Relaxed structures: Sb3GaSe4Te2

Biaxial strain was applied to a sheet of Sb3GaSe4Te2 in its plane. Positive strain is tensile. Only the atoms relaxed in the strained cells.

A sheet of Sb3GaSe4Te2, -0.5% biaxial strain in its plane, relaxed in PBE:
10
Lattice="0 -6.6392 0 4.1022 0 0 0 0 19.8157" pbc="T T F"
Se 0 -3.985 5.874
Se 2.051 -0.701 6.379
Ga 2.051 -4.997 6.994
Sb 0 -2.04 7.866
Se 2.051 -3.808 9.12
Se 0 -0.282 10.313
Sb 0 -4.577 11.683
Sb 2.051 -1.483 12.037
Te 2.051 -5.657 13.477
Te 0 -2.357 14.032

A sheet of Sb3GaSe4Te2, +0.5% biaxial strain in its plane, relaxed in PBE:
10
Lattice="0 -6.7059 0 4.1434 0 0 0 0 19.8157" pbc="T T F"
Se 0 -4.076 5.935
Se 2.072 -0.71 6.45
Ga 2.072 -5.061 7.057
Sb 0 -2.066 7.899
Se 2.072 -3.827 9.17
Se 0 -0.272 10.265
Sb 0 -4.618 11.655
Sb 2.072 -1.46 11.969
Te 2.072 -5.71 13.434
Te 0 -2.389 13.939

A sheet of Sb3GaSe4Te2, +1% biaxial strain in its plane, relaxed in PBE:
10
Lattice="0 -6.7393 0 4.164 0 0 0 0 19.8157" pbc="T T F"
Se 0 -4.126 5.969
Se 2.082 -0.715 6.486
Ga 2.082 -5.094 7.092
Sb 0 -2.078 7.916
Se 2.082 -3.835 9.199
Se 0 -0.265 10.237
Sb 0 -4.637 11.646
Sb 2.082 -1.444 11.928
Te 2.082 -5.739 13.415
Te 0 -2.404 13.886
